Relaxed structures: InBN2

In InBN2 at 6 GPa, every B atom was replaced by Sc or Ga. Each began in the structure of InBN2, and the atoms and the lattice relaxed at 6 GPa within its symmetry.

InScN2 (P3m1), at 6 GPa, relaxed in PBE (Quantum ESPRESSO):
{"group": "P3m1", "cell": {"a": 3.525, "c": 5.413}, "sites": [["In", "1c", "2/3", "1/3", 0.9967], ["N", "1a", 0, 0, 0.8752], ["N", "1c", "2/3", "1/3", 0.3979], ["Sc", "1a", 0, 0, 0.4902]]}
